Relaxed structures: NaCdSbS3

One point defect at a time was put into NaCdSbS3: S vacancy (4-fold site); S vacancy (6-fold site); Cd vacancy (site 1 of 2). The perfect cell has 24 atoms. Its lattice was held, and the atoms relaxed.

NaCdSbS3 (C2/c), relaxed in r2SCAN (our DFT code):
{"group": "C2/c", "cell": {"a": 8.235, "b": 8.281, "c": 17.08, "beta": 103.07}, "sites": [["Cd", "4e", 0, 0.1275, 0.25], ["Cd", "4e", 0, 0.3802, 0.75], ["Na", "8f", 0.1619, 0.1508, 0.5796], ["S", "8f", 0.0486, 0.438, 0.9006], ["S", "8f", 0.0979, 0.0727, 0.4032], ["S", "8f", 0.2494, 0.3286, 0.2416], ["Sb", "8f", 0.1793, 0.375, 0.0944]]}

NaCdSbS3 (C2/c), relaxed in PBEsol (our DFT code):
{"group": "C2/c", "cell": {"a": 8.087, "b": 8.088, "c": 16.907, "beta": 103.03}, "sites": [["Cd", "4e", 0, 0.1232, 0.25], ["Cd", "4e", 0, 0.3835, 0.75], ["Na", "8f", 0.1629, 0.1526, 0.5796], ["S", "8f", 0.0528, 0.4349, 0.9034], ["S", "8f", 0.0937, 0.0755, 0.4041], ["S", "8f", 0.2489, 0.3318, 0.2411], ["Sb", "8f", 0.1788, 0.3699, 0.091]]}

NaCdSbS3 (C2/c), relaxed in LDA (CP2K):
{"group": "C2/c", "cell": {"a": 7.978, "b": 7.979, "c": 16.83, "beta": 102.93}, "sites": [["Cd", "4e", 0, 0.1189, 0.25], ["Cd", "4e", 0, 0.3869, 0.75], ["Na", "8f", 0.1615, 0.1514, 0.5803], ["S", "8f", 0.0569, 0.4311, 0.905], ["S", "8f", 0.0927, 0.08, 0.4057], ["S", "8f", 0.249, 0.3368, 0.2415], ["Sb", "8f", 0.178, 0.3698, 0.0898]]}

A neutral S vacancy (4-fold site) in NaCdSbS3 (C2/c), 24-atom cell, relaxed in r2SCAN (our DFT code) (doubtful: the result may have an error that comes from the set-up or the analysis):
23
Lattice="4.1176 -4.1403 0.0068 4.1176 4.1403 0.0068 -3.8903 0 16.6306" pbc="T T T"
Na 1.017 -1.255 1.25
Sb 5.159 -0.998 1.538
S 7.022 0.594 1.554
S 3.288 0.552 1.679
S 5.211 -1.441 3.942
Cd 3.11 -3.091 4.135
Cd 3.147 0.976 4.174
S 1.046 -1.417 4.307
S 2.937 0.545 6.672
S -0.785 0.615 6.673
Sb 1.046 -1.014 6.766
Na 5.239 -1.23 7.048
Na -0.975 1.278 9.722
S 5.055 -0.568 9.921
Sb 3.188 1.034 9.971
S 1.297 -0.509 10.096
S 3.223 1.427 12.413
Cd 1.158 3.146 12.453
S -1.056 1.686 12.602
Cd 1.044 -0.837 12.757
Sb -0.397 0.709 14.765
S -2.437 -0.688 14.985
Na 3.536 1.094 15.286

A neutral S vacancy (4-fold site) in NaCdSbS3 (C2/c), 24-atom cell, relaxed in PBEsol (our DFT code) (doubtful: the result may have an error that comes from the set-up or the analysis):
23
Lattice="4.0436 -4.0441 0.0044 4.0436 4.0441 0.0044 -3.83 0 16.467" pbc="T T T"
Na 1.007 -1.228 1.253
Sb 5.085 -1.017 1.489
S 6.935 0.608 1.535
S 3.213 0.567 1.627
S 5.12 -1.382 3.909
Cd 3.051 -3.053 4.105
Cd 3.094 0.924 4.137
S 1.027 -1.352 4.286
S -0.805 0.635 6.635
S 2.913 0.567 6.652
Sb 1.021 -1.02 6.774
Na 5.14 -1.207 6.966
Na -0.943 1.248 9.605
S 5 -0.583 9.796
Sb 3.144 1.05 9.802
S 1.258 -0.534 9.937
S 3.152 1.389 12.267
Cd 1.114 3.115 12.319
S -1.064 1.623 12.473
Cd 1.012 -0.779 12.626
Sb -0.41 0.724 14.683
S -2.438 -0.72 14.845
Na 3.419 1.02 15.115

A neutral S vacancy (6-fold site) in NaCdSbS3 (C2/c), 24-atom cell, relaxed in r2SCAN (our DFT code) (doubtful: the result may have an error that comes from the set-up or the analysis):
23
Lattice="4.1176 -4.1403 0.0068 4.1176 4.1403 0.0068 -3.8903 0 16.6306" pbc="T T T"
Na 5.164 2.692 1.31
S 7.084 0.424 1.689
S 3.41 0.215 1.827
Sb 5.317 -1.319 1.88
Cd 3.183 -2.881 4.038
Cd 2.661 1.383 4.02
S 0.955 -1.427 4.245
S 3.32 -3.397 6.533
S 2.883 0.646 6.465
Sb 1.018 -0.935 6.642
Na 5.213 -1.111 7.003
Na -0.893 1.259 9.715
S 5.133 -0.602 9.923
Sb 3.296 1.035 9.899
S 1.41 -0.526 9.972
S 3.323 1.412 12.327
Cd 1.245 -0.984 12.494
Cd 1.231 3.068 12.504
S -0.846 1.411 12.673
S -2.645 -0.649 15.048
S 1.086 -0.566 14.982
Sb -0.801 0.969 15.134
Na 3.402 1.205 15.388

A neutral S vacancy (6-fold site) in NaCdSbS3 (C2/c), 24-atom cell, relaxed in PBEsol (our DFT code) (doubtful: the result may have an error that comes from the set-up or the analysis):
23
Lattice="4.0436 -4.0441 0.0044 4.0436 4.0441 0.0044 -3.83 0 16.467" pbc="T T T"
Na 5.043 2.617 1.291
S 3.281 0.287 1.7
S 6.943 0.41 1.691
Sb 5.161 -1.313 1.844
Cd 3.333 -2.744 4.014
Cd 2.686 1.284 3.993
S 0.995 -1.382 4.213
S 2.89 0.651 6.448
S 3.261 -3.3 6.495
Sb 1.021 -0.966 6.641
Na 5.147 -1.094 6.91
Na -0.887 1.24 9.579
Sb 3.218 1.048 9.745
S 5.055 -0.608 9.801
S 1.335 -0.546 9.828
S 3.228 1.352 12.192
Cd 1.188 -0.93 12.371
Cd 1.174 3.038 12.369
S -0.864 1.347 12.544
S -2.672 -0.666 14.909
S 1.052 -0.588 14.875
Sb -0.834 0.98 15.027
Na 3.291 1.174 15.245

A neutral Cd vacancy (site 1 of 2) in NaCdSbS3 (C2/c), 24-atom cell, relaxed in r2SCAN (our DFT code):
23
Lattice="4.1176 -4.1403 0.0068 4.1176 4.1403 0.0068 -3.8903 0 16.6306" pbc="T T T"
Na 1.019 -1.094 1.327
Sb 5.14 -0.725 1.464
S 3.234 0.784 1.642
S 7.063 0.788 1.579
S 5.185 -1.198 4.041
Cd 3.145 -2.884 4.164
Cd 3.145 1.281 4.164
S 1.105 -1.198 4.288
S 3.056 0.784 6.687
S -0.773 0.788 6.75
Sb 1.15 -0.725 6.865
Na 5.272 -1.094 7.002
S 1.339 -0.7 9.526
Na -0.963 1.114 9.75
S 0.996 3.326 9.91
Sb 3.31 0.836 9.989
S 3.135 0.949 12.346
Cd 1.2 2.758 12.48
S -0.736 0.949 12.613
Sb -0.911 0.836 14.97
S 1.403 3.326 15.049
Na 3.363 1.114 15.21
S 1.061 -0.7 15.434

A neutral Cd vacancy (site 1 of 2) in NaCdSbS3 (C2/c), 24-atom cell, relaxed in PBEsol (our DFT code):
23
Lattice="4.0436 -4.0441 0.0044 4.0436 4.0441 0.0044 -3.83 0 16.467" pbc="T T T"
Na 1.011 -1.079 1.307
Sb 5.071 -0.76 1.441
S 2.944 -3.241 1.55
S 3.154 0.795 1.584
S 5.095 -1.124 4.021
Cd 3.086 -2.857 4.121
Cd 3.086 1.19 4.121
S 1.077 -1.124 4.221
S 3.228 -3.241 6.692
S 3.018 0.795 6.658
Sb 1.101 -0.76 6.801
Na 5.161 -1.079 6.935
S 1.253 -0.734 9.437
Na -0.95 1.094 9.664
Sb 3.231 0.85 9.835
S 1.002 3.227 9.8
S 3.087 0.937 12.198
Cd 1.171 2.744 12.355
S -0.745 0.937 12.511
Sb -0.888 0.85 14.875
S 1.34 3.227 14.909
Na 3.292 1.094 15.045
S 1.089 -0.734 15.272
